Mg2LaZn3 (P6/mmm)

The starting structure is a calculated one from the Alexandria database (agm002286631).

We optimised the atoms and lattice with plane-wave r2SCAN in our DFT code, keeping the symmetry. For comparison we relaxed it with PBEsol (our DFT code).

Computing times, on virtual CPUs of a shared AMD EPYC server
Method | k-points | One run
r2SCAN (our DFT code) | 8×8×9 | 34 s on 1 CPU
PBEsol (our DFT code) | 8×8×9 | 25 s on 1 CPU
MS2 (GPAW) | 8×8×9 | not given
r2SCAN-L (VASP) | 8×8×9 | not given
HSE06 (our DFT code) | 7×7×7 | 45 s on 4 CPUs
M06-SX (VASP) | 6×6×8 | not given
One run is the wall time to compute the 6-atom cell from scratch, at fixed geometry with those k-points, plus any analysis of its bands, orbitals and charges, which differs between methods. M06-SX (VASP) takes its exact exchange from every second k-point along each axis.

The plasma energy is the unscreened one, from the bands' slopes on the Fermi surface, which was sampled on a fine grid of its own, and not on the k-mesh. It is not the plasmon's energy, which is shifted by transitions between bands. Among metals that have been measured, Drude fits to optical data mostly come within 10% of such values for simple and noble metals. They are up to about 40% lower for transition metals and their compounds, and lower still for strongly correlated ones. The mean over directions is a root mean square. The resistivity is only the part that phonons cause in a perfect, ordered crystal, by the Boltzmann equation with harmonic phonons and no thermal expansion. In tests, half of 74 compounds measured 1.1 to 2 times r2SCAN's value, or 1.2 to 2.1 times PBEsol's, in part from their defects. A quarter measured more, carbides often several times as much, and a few about a third less than was computed. The mean over directions is the inverse of the mean conductivity, and is near a polycrystal's value.

The crystal is hexagonal (P6/mmm). Its primitive cell in JSON:
{"lattice_angstrom": [[5.6372, 0.0, 0.0], [-2.8186, 4.882, 0.0], [0.0, 0.0, 4.4348]], "species": ["Mg", "Mg", "Zn", "Zn", "Zn", "La"], "fractional": [[0.3333, 0.6667, 0.0], [0.6667, 0.3333, 0.0], [0.5, 0.0, 0.5], [0.5, 0.5, 0.5], [0.0, 0.5, 0.5], [0.0, 0.0, 0.0]]}

At 0 K, r2SCAN finds no imaginary vibration in a supercell of 72 atoms.

Formation energy (eV/atom): r2SCAN gives −0.227, PBEsol gives −0.187
Volume per atom (Å³): r2SCAN gives 20.34, PBEsol gives 19.84
Resistivity from phonons at 300 K (mean over directions), in μΩ cm: r2SCAN gives 38.2, PBEsol gives 41.6
Drude plasma energy (mean over directions), in eV: r2SCAN gives 4.32, PBEsol gives 4.22

It has no band gap in r2SCAN, and the states at the Fermi level are mainly La d and Zn p. It has none in HSE06 or M06-SX either.